Relaxed structures: CdTe

The amount of Al in CdTe was varied, by putting it in place of one Cd atom in cells of 36, 16 and 8 atoms. In each cell the atoms and the lattice relaxed.

Al substituting for Cd in CdTe (P63mc), 5.56% Al, relaxed in PBEsol (VASP):
{"group": "R3m", "cell": {"a": 13.829, "c": 22.33}, "sites": [["Al", "3a", 0, 0, 0.054], ["Cd", "3a", 0, 0, 0.3884], ["Cd", "3a", 0, 0, 0.7226], ["Cd", "9b", 0.2207, 0.1103, 0.8895], ["Cd", "9b", 0.2211, 0.1105, 0.5558], ["Cd", "9b", 0.2217, 0.4434, 0.8856], ["Cd", "18c", 0.0025, 0.3353, 0.0556], ["Te", "3a", 0, 0, 0.1746], ["Te", "3a", 0, 0, 0.5142], ["Te", "3a", 0, 0, 0.8486], ["Te", "9b", 0.2134, 0.1067, 0.0177], ["Te", "9b", 0.221, 0.1105, 0.3456], ["Te", "9b", 0.2219, 0.1109, 0.6819], ["Te", "18c", 0.0008, 0.3325, 0.5152]]}

Al substituting for Cd in CdTe (P63mc), 12.5% Al, relaxed in PBEsol (VASP):
16
Lattice="-4.6318 0.0041 -7.4121 4.6318 0.0041 -7.4121 4.6318 -7.9692 0.0046" pbc="T T T"
Te 4.693 -5.36 -11.996
Te 2.316 -1.255 -11.925
Cd 2.316 -6.638 -11.132
Cd -0.03 -2.654 -11.112
Te 6.948 -6.622 -8.45
Te 2.316 -6.638 -8.319
Te -0.029 -2.643 -8.294
Te 4.66 -2.643 -8.294
Cd 2.316 -1.326 -7.48
Cd 0.004 -5.315 -7.431
Cd 4.628 -5.315 -7.431
Cd -2.316 -1.3 -7.346
Te 2.316 -1.325 -4.657
Te 4.57 -5.364 -4.584
Al 2.316 -6.629 -3.764
Cd 0.03 -2.658 -3.7

Al substituting for Cd in CdTe (P63mc), 25% Al, relaxed in PBEsol (VASP):
8
Lattice="4.6565 0 0 -2.3283 4.0327 0 0 0 14.2889" pbc="T T T"
Cd 0 2.688 0.057
Te 0 2.688 2.911
Al 2.328 1.344 3.44
Te 2.328 1.344 6.132
Cd 0 2.688 7.014
Te 0 2.688 9.828
Cd 2.328 1.344 10.694
Te 2.328 1.344 13.532
